Relaxed structures: LaNiBi

Shear strain was applied to LaNiBi between [001] and [110]. The strain is the decrease of the right angle between them, in hundredths of a radian. Only the atoms relaxed in the strained cells.

LaNiBi (F-43m), relaxed in HSE06 (our DFT code):
{"group": "F-43m", "cell": {"a": 6.687}, "sites": [["Bi", "4b", 0, 0, 0.5], ["La", "4a", 0, 0, 0], ["Ni", "4c", 0.25, 0.25, 0.25]]}

LaNiBi (F-43m), relaxed in AM05 (VASP):
{"group": "F-43m", "cell": {"a": 6.628}, "sites": [["Bi", "4b", 0, 0, 0.5], ["La", "4a", 0, 0, 0], ["Ni", "4c", 0.25, 0.25, 0.25]]}

LaNiBi (F-43m), relaxed in HISS+SOC (our DFT code):
{"group": "F-43m", "cell": {"a": 6.683}, "sites": [["Bi", "4b", 0, 0, 0.5], ["La", "4a", 0, 0, 0], ["Ni", "4d", 0.25, 0.25, 0.75]]}

LaNiBi (F-43m), +1.2% shear strain between [001] and [110], relaxed in HSE06 (our DFT code):
{"group": "Cm", "cell": {"a": 8.143, "b": 4.728, "c": 4.728, "beta": 124.81}, "sites": [["Bi", "2a", 0.4999, 0, 0.4998], ["La", "2a", 0.5, 0.5, 0.9991], ["Ni", "2a", 0.2501, 0.5, 0.2511]]}

LaNiBi (F-43m), +1.2% shear strain between [001] and [110], relaxed in r2SCAN (our DFT code):
{"group": "Cm", "cell": {"a": 8.167, "b": 4.742, "c": 4.742, "beta": 124.81}, "sites": [["Bi", "2a", 0.4999, 0, 0.4997], ["La", "2a", 0.5, 0.5, 0.9991], ["Ni", "2a", 0.2501, 0.5, 0.2513]]}

LaNiBi (F-43m), +1.2% shear strain between [001] and [110], relaxed in HISS+SOC (our DFT code):
{"group": "Cm", "cell": {"a": 8.138, "b": 4.725, "c": 4.725, "beta": 124.81}, "sites": [["Bi", "2a", 0.4999, 0, 0.4997], ["La", "2a", 0.5, 0.5, 0.999], ["Ni", "2a", 0.2501, 0.5, 0.2513]]}

LaNiBi (F-43m), +2.4% shear strain between [001] and [110], relaxed in HSE06 (our DFT code):
{"group": "Cm", "cell": {"a": 8.097, "b": 4.728, "c": 4.728, "beta": 124.35}, "sites": [["Bi", "2a", 0.4998, 0, 0.4996], ["La", "2a", 0.5, 0.5, 0.9981], ["Ni", "2a", 0.2502, 0.5, 0.2523]]}

LaNiBi (F-43m), +2.4% shear strain between [001] and [110], relaxed in PBEsol (our DFT code):
{"group": "Cm", "cell": {"a": 8.026, "b": 4.687, "c": 4.687, "beta": 124.35}, "sites": [["Bi", "2a", 0.4998, 0, 0.4997], ["La", "2a", 0.5, 0.5, 0.9981], ["Ni", "2a", 0.2502, 0.5, 0.2522]]}

LaNiBi (F-43m), +2.4% shear strain between [001] and [110], relaxed in r2SCAN (our DFT code):
{"group": "Cm", "cell": {"a": 8.12, "b": 4.742, "c": 4.742, "beta": 124.35}, "sites": [["Bi", "2a", 0.4997, 0, 0.4991], ["La", "2a", 0.4999, 0.5, 0.998], ["Ni", "2a", 0.2503, 0.5, 0.2529]]}

LaNiBi (F-43m), +2.4% shear strain between [001] and [110], relaxed in AM05 (VASP):
{"group": "Cm", "cell": {"a": 8.025, "b": 4.686, "c": 4.687, "beta": 124.35}, "sites": [["Bi", "2a", 0.4998, 0, 0.4997], ["La", "2a", 0.5, 0.5, 0.9981], ["Ni", "2a", 0.2502, 0.5, 0.2522]]}

LaNiBi (F-43m), +2.4% shear strain between [001] and [110], relaxed in HISS+SOC (our DFT code):
{"group": "Cm", "cell": {"a": 8.092, "b": 4.725, "c": 4.726, "beta": 124.35}, "sites": [["Bi", "2a", 0.4997, 0, 0.4993], ["La", "2a", 0.5, 0.5, 0.9979], ["Ni", "2a", 0.2503, 0.5, 0.2528]]}

LaNiBi (F-43m), +2.4% shear strain between [001] and [110], relaxed in LDA (CP2K):
{"group": "Cm", "cell": {"a": 7.968, "b": 4.653, "c": 4.653, "beta": 124.35}, "sites": [["Bi", "2a", 0.4998, 0, 0.4994], ["La", "2a", 0.5, 0.5, 0.9982], ["Ni", "2a", 0.2502, 0.5, 0.2524]]}

LaNiBi (F-43m), +3.6% shear strain between [001] and [110], relaxed in HSE06 (our DFT code):
{"group": "Cm", "cell": {"a": 8.051, "b": 4.728, "c": 4.729, "beta": 123.88}, "sites": [["Bi", "2a", 0.4995, 0, 0.4991], ["La", "2a", 0.4999, 0.5, 0.9971], ["Ni", "2a", 0.2506, 0.5, 0.2538]]}

LaNiBi (F-43m), +3.6% shear strain between [001] and [110], relaxed in PBEsol (our DFT code):
{"group": "Cm", "cell": {"a": 7.98, "b": 4.687, "c": 4.687, "beta": 123.88}, "sites": [["Bi", "2a", 0.4995, 0, 0.4993], ["La", "2a", 0.4999, 0.5, 0.9971], ["Ni", "2a", 0.2505, 0.5, 0.2536]]}

LaNiBi (F-43m), +3.6% shear strain between [001] and [110], relaxed in r2SCAN (our DFT code):
{"group": "Cm", "cell": {"a": 8.074, "b": 4.742, "c": 4.743, "beta": 123.88}, "sites": [["Bi", "2a", 0.4994, 0, 0.4984], ["La", "2a", 0.4998, 0.5, 0.9969], ["Ni", "2a", 0.2507, 0.5, 0.2546]]}

LaNiBi (F-43m), +3.6% shear strain between [001] and [110], relaxed in AM05 (VASP):
{"group": "Cm", "cell": {"a": 7.979, "b": 4.686, "c": 4.687, "beta": 123.88}, "sites": [["Bi", "2a", 0.4995, 0, 0.4993], ["La", "2a", 0.4999, 0.5, 0.9971], ["Ni", "2a", 0.2505, 0.5, 0.2535]]}

LaNiBi (F-43m), +3.6% shear strain between [001] and [110], relaxed in HISS+SOC (our DFT code):
{"group": "Cm", "cell": {"a": 8.046, "b": 4.725, "c": 4.726, "beta": 123.88}, "sites": [["Bi", "2a", 0.4994, 0, 0.4988], ["La", "2a", 0.4999, 0.5, 0.9968], ["Ni", "2a", 0.2507, 0.5, 0.2545]]}

LaNiBi (F-43m), +3.6% shear strain between [001] and [110], relaxed in LDA (CP2K):
{"group": "Cm", "cell": {"a": 7.923, "b": 4.653, "c": 4.654, "beta": 123.88}, "sites": [["Bi", "2a", 0.4995, 0, 0.499], ["La", "2a", 0.4999, 0.5, 0.9972], ["Ni", "2a", 0.2505, 0.5, 0.2537]]}
